Relaxed structures: CdO

Films of CdO with (001) faces were cut to different thicknesses. Each has the bulk's composition, and bare surfaces. The in-plane lattice was held at the bulk's, and all atoms relaxed.

The (001) surface of CdO (Fm-3m), 4.7 Å film, relaxed in r2SCAN (our DFT code):
4
Lattice="3.3276 0 0 0 3.3276 0 0 0 15.3453" pbc="T T F"
O 0 0 6.493
Cd 1.664 1.664 6.516
Cd 0 0 8.83
O 1.664 1.664 8.853

The (001) surface of CdO (Fm-3m), 4.7 Å film, relaxed in PBEsol (our DFT code):
4
Lattice="3.3165 0 0 0 3.3165 0 0 0 15.3453" pbc="T T F"
O 0 0 6.492
Cd 1.658 1.658 6.524
Cd 0 0 8.822
O 1.658 1.658 8.854

The (001) surface of CdO (Fm-3m), 4.7 Å film, relaxed in LDA (CP2K):
4
Lattice="3.3009 0 0 0 3.3009 0 0 0 15.3453" pbc="T T F"
O 0 0 6.509
Cd 1.65 1.65 6.512
Cd 0 0 8.833
O 1.65 1.65 8.836

The (001) surface of CdO (Fm-3m), 9.4 Å film, relaxed in r2SCAN (our DFT code):
8
Lattice="3.3276 0 0 0 3.3276 0 0 0 20.036" pbc="T T F"
O 0 0 6.489
Cd 1.664 1.664 6.507
Cd 0 0 8.839
O 1.664 1.664 8.844
O 0 0 11.192
Cd 1.664 1.664 11.197
Cd 0 0 13.529
O 1.664 1.664 13.547

The (001) surface of CdO (Fm-3m), 9.4 Å film, relaxed in PBEsol (our DFT code):
8
Lattice="3.3165 0 0 0 3.3165 0 0 0 20.036" pbc="T T F"
O 0 0 6.498
Cd 1.658 1.658 6.52
Cd 0 0 8.841
O 1.658 1.658 8.85
O 0 0 11.186
Cd 1.658 1.658 11.195
Cd 0 0 13.516
O 1.658 1.658 13.538

The (001) surface of CdO (Fm-3m), 9.4 Å film, relaxed in LDA (CP2K):
8
Lattice="3.3009 0 0 0 3.3009 0 0 0 20.036" pbc="T T F"
O 0 0 6.522
Cd 1.65 1.65 6.522
Cd 0 0 8.849
O 1.65 1.65 8.853
O 0 0 11.183
Cd 1.65 1.65 11.187
Cd 0 0 13.514
O 1.65 1.65 13.514

The (001) surface of CdO (Fm-3m), 14.1 Å film, relaxed in r2SCAN (our DFT code):
12
Lattice="3.3276 0 0 0 3.3276 0 0 0 24.7267" pbc="T T F"
O 0 0 6.481
Cd 1.664 1.664 6.499
Cd 0 0 8.832
O 1.664 1.664 8.836
O 0 0 11.186
Cd 1.664 1.664 11.188
Cd 0 0 13.539
O 1.664 1.664 13.541
O 0 0 15.89
Cd 1.664 1.664 15.894
Cd 0 0 18.228
O 1.664 1.664 18.246

The (001) surface of CdO (Fm-3m), 14.1 Å film, relaxed in PBEsol (our DFT code):
12
Lattice="3.3165 0 0 0 3.3165 0 0 0 24.7267" pbc="T T F"
O 0 0 6.498
Cd 1.658 1.658 6.52
Cd 0 0 8.841
O 1.658 1.658 8.849
O 0 0 11.189
Cd 1.658 1.658 11.191
Cd 0 0 13.535
O 1.658 1.658 13.538
O 0 0 15.878
Cd 1.658 1.658 15.886
Cd 0 0 18.206
O 1.658 1.658 18.229

The (001) surface of CdO (Fm-3m), 14.1 Å film, relaxed in LDA (CP2K):
12
Lattice="3.3009 0 0 0 3.3009 0 0 0 24.7267" pbc="T T F"
O 0 0 6.535
Cd 1.65 1.65 6.534
Cd 0 0 8.861
O 1.65 1.65 8.863
O 0 0 11.197
Cd 1.65 1.65 11.196
Cd 0 0 13.531
O 1.65 1.65 13.53
O 0 0 15.864
Cd 1.65 1.65 15.866
Cd 0 0 18.192
O 1.65 1.65 18.192

The (001) surface of CdO (Fm-3m), 18.8 Å film, relaxed in r2SCAN (our DFT code):
16
Lattice="3.3276 0 0 0 3.3276 0 0 0 29.4174" pbc="T T F"
O 0 0 6.473
Cd 1.664 1.664 6.491
Cd 0 0 8.824
O 1.664 1.664 8.828
O 0 0 11.179
Cd 1.664 1.664 11.179
Cd 0 0 13.532
O 1.664 1.664 13.532
O 0 0 15.885
Cd 1.664 1.664 15.885
Cd 0 0 18.238
O 1.664 1.664 18.239
O 0 0 20.589
Cd 1.664 1.664 20.593
Cd 0 0 22.927
O 1.664 1.664 22.944

The (001) surface of CdO (Fm-3m), 18.8 Å film, relaxed in PBEsol (our DFT code):
16
Lattice="3.3165 0 0 0 3.3165 0 0 0 29.4174" pbc="T T F"
O 0 0 6.498
Cd 1.658 1.658 6.521
Cd 0 0 8.841
O 1.658 1.658 8.849
O 0 0 11.189
Cd 1.658 1.658 11.19
Cd 0 0 13.535
O 1.658 1.658 13.536
O 0 0 15.881
Cd 1.658 1.658 15.882
Cd 0 0 18.227
O 1.658 1.658 18.229
O 0 0 20.569
Cd 1.658 1.658 20.577
Cd 0 0 22.897
O 1.658 1.658 22.919

The (001) surface of CdO (Fm-3m), 18.8 Å film, relaxed in LDA (CP2K):
16
Lattice="3.3009 0 0 0 3.3009 0 0 0 29.4174" pbc="T T F"
O 0 0 6.544
Cd 1.65 1.65 6.546
Cd 0 0 8.872
O 1.65 1.65 8.875
O 0 0 11.209
Cd 1.65 1.65 11.207
Cd 0 0 13.542
O 1.65 1.65 13.542
O 0 0 15.875
Cd 1.65 1.65 15.876
Cd 0 0 18.21
O 1.65 1.65 18.209
O 0 0 20.542
Cd 1.65 1.65 20.546
Cd 0 0 22.872
O 1.65 1.65 22.874
